Y5Co2Al2 (Pbam)

The starting structure is that of Gd5Co2Al2 (Pbam), with Gd replaced by Y.

Method
VASP relaxed the atoms and the lattice in PBE, with PBE PAW potentials (Al, Co, Y_sv), a 520 eV cutoff, Gaussian smearing of 0.1 eV and 4×2×7 k-points along the computed cell's own vectors. The spins are collinear and spin–orbit coupling is left out, so no moment has an orbital part. An atom's moment is the part within a sphere round it, so the atoms' moments needn't add up to the cell's. In a test, a search of spin orders like the one below ended with antiparallel spins for three in four known antiferromagnets, and with parallel ones for seven in eight ferromagnets.

Computing times, on virtual CPUs of a shared server
Method | k-points | Work | Runs | Total CPU time
PBE (VASP) | 4×2×7 | 1 cell of 18 atoms, relaxed | 13 | 15 h
A total includes any relaxation, mostly from another method's geometry, and further runs for band edges, spin states, other properties or references, whose cells and meshes can differ.

The PBE formation energy is against the pure elements, each relaxed by the same method, and has no fitted corrections. In a test on known compounds, such values lay typically 0.05 eV per atom from measured enthalpies, and over 0.18 in one case of ten. It doesn't show whether the crystal is stable against other compounds.

Results
Net spin moment of the 18-atom cell: PBE gives 0.00 μB
Formation energy: PBE gives −0.337 eV/atom
Volume: PBE gives 22.79 Å³ per atom

In PBE the state given has antiparallel spins that cancel, and no gap or one of under 0.1 eV. Its spins started with sizes of 2.5 μB on Co. The crystal was first relaxed from a start with parallel spins, and two other patterns of signs were then tried at that geometry. The lower lay 8 meV per atom of Co below the first state, so it was relaxed in its turn and is the one given. The first had no atom with a moment of 0.1 μB or more, with a net moment of 0.01 μB for this cell. So small a difference leaves the true order open. The relaxation kept the symmetry of the atoms and their starting spins. Any distortions of under 0.02 Å were then averaged out.

Structure
The crystal is orthorhombic (Pbam). Its 18-atom cell in POSCAR format:
Y5Co2Al2
1.0
7.0807 0 0
0 14.005 0
0 0 4.1365
Al Co Y
4 4 10
Direct
0.7057 0.8663 0.5
0.2943 0.1337 0.5
0.2057 0.6337 0.5
0.7943 0.3663 0.5
0.8798 0.9431 0
0.1202 0.0569 0
0.3798 0.5569 0
0.6202 0.4431 0
0.8466 0.0896 0.5
0.1534 0.9104 0.5
0.3466 0.4104 0.5
0.6534 0.5896 0.5
0.5 0 0
0 0.5 0
0.4389 0.7552 0
0.5611 0.2448 0
0.9389 0.7448 0
0.0611 0.2552 0

Spin moments in μB, in the same order of atoms:
PBE: 0.00 0.00 0.00 0.00 0.38 0.38 −0.38 −0.38 −0.02 −0.02 0.02 0.02 −0.03 0.03 0.02 0.02 −0.02 −0.02